Relaxed structures: Sc2IrCo

In Sc2IrCo, every Sc atom was replaced by Y, Zr or Lu. Each began in the structure of Sc2IrCo, and the atoms and the lattice relaxed within its symmetry.

Sc2IrCo (P4/mmm), spin-polarized, relaxed in LDA (GPAW):
{"group": "P4/mmm", "cell": {"a": 4.399, "c": 3.104}, "sites": [["Co", "1a", 0, 0, 0], ["Ir", "1c", 0.5, 0.5, 0], ["Sc", "2e", 0, 0.5, 0.5]]}

Sc2IrCo (P4/mmm), spin-polarized, relaxed in N12 (VASP) (doubtful):
{"group": "P4/mmm", "cell": {"a": 4.451, "c": 3.135}, "sites": [["Co", "1a", 0, 0, 0], ["Ir", "1c", 0.5, 0.5, 0], ["Sc", "2e", 0, 0.5, 0.5]]}

Sc2IrCo (P4/mmm), spin-polarized, relaxed in revTPSS (VASP):
{"group": "P4/mmm", "cell": {"a": 4.477, "c": 3.145}, "sites": [["Co", "1a", 0, 0, 0], ["Ir", "1c", 0.5, 0.5, 0], ["Sc", "2e", 0, 0.5, 0.5]]}

Y2IrCo (P4/mmm), spin-polarized, relaxed in revTPSS (VASP):
{"group": "P4/mmm", "cell": {"a": 4.777, "c": 3.352}, "sites": [["Co", "1a", 0, 0, 0], ["Ir", "1c", 0.5, 0.5, 0], ["Y", "2e", 0, 0.5, 0.5]]}

Lu2IrCo (P4/mmm), spin-polarized, relaxed in LDA (GPAW):
{"group": "P4/mmm", "cell": {"a": 4.576, "c": 3.225}, "sites": [["Co", "1a", 0, 0, 0], ["Ir", "1c", 0.5, 0.5, 0], ["Lu", "2e", 0, 0.5, 0.5]]}

Lu2IrCo (P4/mmm), spin-polarized, relaxed in N12 (VASP):
{"group": "P4/mmm", "cell": {"a": 4.672, "c": 3.271}, "sites": [["Co", "1a", 0, 0, 0], ["Ir", "1c", 0.5, 0.5, 0], ["Lu", "2e", 0, 0.5, 0.5]]}

Lu2IrCo (P4/mmm), held on the lattice of Sc2IrCo, spin-polarized, relaxed in PBEsol (VASP):
{"group": "P4/mmm", "cell": {"a": 4.452, "c": 3.137}, "sites": [["Co", "1a", 0, 0, 0], ["Ir", "1c", 0.5, 0.5, 0], ["Lu", "2e", 0, 0.5, 0.5]]}

Lu2IrCo (P4/mmm), held on the lattice of Sc2IrCo, spin-polarized, relaxed in revTPSS (VASP) (doubtful: a control may not isolate what it is meant to, or may not be quite as described):
{"group": "P4/mmm", "cell": {"a": 4.459, "c": 3.153}, "sites": [["Co", "1a", 0, 0, 0], ["Ir", "1c", 0.5, 0.5, 0], ["Lu", "2e", 0, 0.5, 0.5]]}
